Relaxed structures: Pt5NiCu6

Films of Pt5NiCu6 with (001) faces were cut to different thicknesses. Each has the bulk's composition, and bare surfaces. Indices refer to the conventional cell of the ordered crystal (Immm). On the tetragonal axes of the simpler crystal in which Ni and Pt aren't told apart, (001) is of the type {110}. The in-plane lattice was held at the bulk's, and all atoms relaxed.

The (001) surface of Pt5NiCu6 (Immm), 5.7 Å film, spin-polarized, relaxed in PBEsol:
12
Lattice="3.7897 0 0 0 7.1919 0 0 0 16.8465" pbc="T T F"
Pt 0 0 6.554
Cu 1.895 1.843 6.6
Pt 0 3.596 6.627
Cu 1.895 5.349 6.6
Pt 1.895 0 8.423
Cu 0 1.817 8.423
Ni 1.895 3.596 8.423
Cu 0 5.375 8.423
Cu 1.895 1.843 10.246
Pt 0 3.596 10.22
Cu 1.895 5.349 10.246
Pt 0 0 10.293

The (001) surface of Pt5NiCu6 (Immm), 11.4 Å film, spin-polarized, relaxed in PBEsol:
24
Lattice="3.7897 0 0 0 7.1919 0 0 0 22.542" pbc="T T F"
Pt 0 0 6.533
Cu 1.895 1.846 6.605
Cu 1.895 5.346 6.605
Pt 0 3.596 6.656
Pt 1.895 0 8.415
Cu 0 1.808 8.43
Ni 1.895 3.596 8.436
Cu 0 5.384 8.43
Pt 0 0 10.337
Cu 1.895 1.814 10.301
Pt 0 3.596 10.254
Cu 1.895 5.378 10.301
Cu 0 1.782 12.241
Pt 1.895 3.596 12.205
Cu 0 5.41 12.241
Pt 1.895 0 12.288
Ni 0 0 14.106
Cu 1.895 1.788 14.112
Pt 0 3.596 14.127
Cu 1.895 5.403 14.112
Pt 1.895 0 15.886
Cu 0 1.75 15.937
Cu 0 5.442 15.937
Pt 1.895 3.596 16.009

The (001) surface of Pt5NiCu6 (Immm), 17.1 Å film, relaxed in PBEsol:
36
Lattice="3.7897 0 0 0 7.1919 0 0 0 28.2374" pbc="T T F"
Pt 0 0 6.536
Cu 1.895 1.845 6.61
Cu 1.895 5.347 6.61
Pt 0 3.596 6.662
Pt 1.895 0 8.424
Cu 0 1.805 8.431
Ni 1.895 3.596 8.445
Cu 0 5.387 8.431
Pt 0 3.596 10.242
Pt 0 0 10.342
Cu 1.895 1.811 10.307
Cu 1.895 5.381 10.307
Cu 0 1.782 12.25
Pt 1.895 3.596 12.192
Cu 0 5.41 12.25
Pt 1.895 0 12.3
Ni 0 0 14.119
Cu 1.895 1.782 14.119
Pt 0 3.596 14.119
Cu 1.895 5.41 14.119
Pt 1.895 0 15.938
Cu 0 1.782 15.988
Pt 1.895 3.596 16.045
Cu 0 5.41 15.988
Pt 0 0 17.896
Cu 1.895 1.811 17.93
Cu 1.895 5.381 17.93
Pt 0 3.596 17.996
Pt 1.895 0 19.813
Cu 0 1.805 19.806
Ni 1.895 3.596 19.792
Cu 0 5.387 19.806
Cu 1.895 1.845 21.627
Pt 0 3.596 21.575
Cu 1.895 5.347 21.627
Pt 0 0 21.701
